Relaxed structures: B2NP

Biaxial strain was applied to B2NP in the (110) plane. Positive strain is tensile. Indices refer to the conventional cell of the ordered crystal (I-42d). The atoms and the rest of the lattice relaxed, so that the only stress is the imposed one.

B2NP (I-42d), +0.5% biaxial strain in the (110) plane, relaxed in PBEsol (Quantum ESPRESSO):
{"group": "Fdd2", "cell": {"a": 5.797, "b": 5.834, "c": 8.111}, "sites": [["B", "16b", 0.0316, 0.2816, 0.8751], ["N", "8a", 0, 0, 0.4999], ["P", "8a", 0, 0, 0.9999]]}

B2NP (I-42d), +1% biaxial strain in the (110) plane, relaxed in PBEsol (Quantum ESPRESSO):
{"group": "Fdd2", "cell": {"a": 5.789, "b": 5.863, "c": 8.151}, "sites": [["B", "16b", 0.0315, 0.2814, 0.8752], ["N", "8a", 0, 0, 0.4999], ["P", "8a", 0, 0, 0.9997]]}

B2NP (I-42d), +1.5% biaxial strain in the (110) plane, relaxed in PBEsol (Quantum ESPRESSO):
{"group": "Fdd2", "cell": {"a": 5.782, "b": 5.892, "c": 8.192}, "sites": [["B", "16b", 0.0314, 0.2812, 0.8753], ["N", "8a", 0, 0, 0.4999], ["P", "8a", 0, 0, 0.9996]]}

B2NP (I-42d), +1.5% biaxial strain in the (110) plane, other dimensions held, relaxed in PBEsol (Quantum ESPRESSO):
{"group": "Fdd2", "cell": {"a": 5.805, "b": 5.892, "c": 8.192}, "sites": [["B", "16b", 0.0313, 0.2812, 0.8752], ["N", "8a", 0, 0, 0.4999], ["P", "8a", 0, 0, 0.9997]]}
